Computed properties of Hf6SnSiO16 (C2/m)

This crystal was derived from Ge3SiO8 (C2/m; itself made from GeO2 by substitution) by replacing Ge by Hf, then replacing 50% of the Si by Sn in an ordered pattern.

Method
PBE: plane-wave DFT (VASP), gave the structure
HSEsol: hybrid DFT (VASP), at the PBE geometry
SevenNet-0: machine-learned potential, relaxed for itself

Computing times, on virtual CPUs of a shared server
Method | k-points | One run
PBE (VASP) | 4×4×4 | 5.2 min on 2 CPUs
TPSS (VASP) | 4×4×4 | 3.9 min on 8 CPUs
HSEsol (VASP) | 2×2×2 | 8 min on 8 CPUs
SevenNet-0 | n/a | under 1 s on 1 CPU
One run is the wall time to compute the 24-atom cell from scratch, at fixed geometry with those k-points, plus any analysis of its bands, orbitals and charges, which differs between methods.

Properties
Property | Method and value
Band gap (eV) | PBE gives 2.57, HSEsol gives 4.09
Formation energy (eV/atom) | PBE gives −3.116, SevenNet-0 gives −3.151
Volume per atom (Å³) | PBE gives 12.09, SevenNet-0 gives 12.11
Bulk modulus (GPa) | SevenNet-0 gives 205

In PBE the gap is direct in this ordered cell; the valence edge is mainly O p; the conduction edge is mainly Hf d and Sn s.

Stability
At 0 K, PBE finds no imaginary vibration at the zone centre, though SevenNet-0 finds it unstable, with imaginary vibration at the zone centre (down to 55i cm⁻¹). Its PBE energy of mixing from Hf3SiO8 and Hf3SnO8 in the C2/m structure is +21 meV/atom.

Structure
data_Hf6SnSiO16
_symmetry_space_group_name_H-M 'C2/m'
_symmetry_Int_Tables_number 12
_cell_length_a 13.502
_cell_length_b 6.349
_cell_length_c 9.555
_cell_angle_alpha 90
_cell_angle_beta 134.9
_cell_angle_gamma 90
loop_
_atom_site_label
_atom_site_fract_x
_atom_site_fract_y
_atom_site_fract_z
O1 0.4084 0.2204 0.3167
O2 0.0976 0.2497 0.1959
O3 0.1534 0 0.5017
O4 0.6621 0 0.0177
O5 0.8561 0 0.0169
O6 0.3571 0 0.5008
Sn1 0 0 0
Si1 0 0.5 0.5
Hf1 0 0 0.5
Hf2 0 0.5 0
Hf3 0.25 0.25 0
Hf4 0.25 0.25 0.5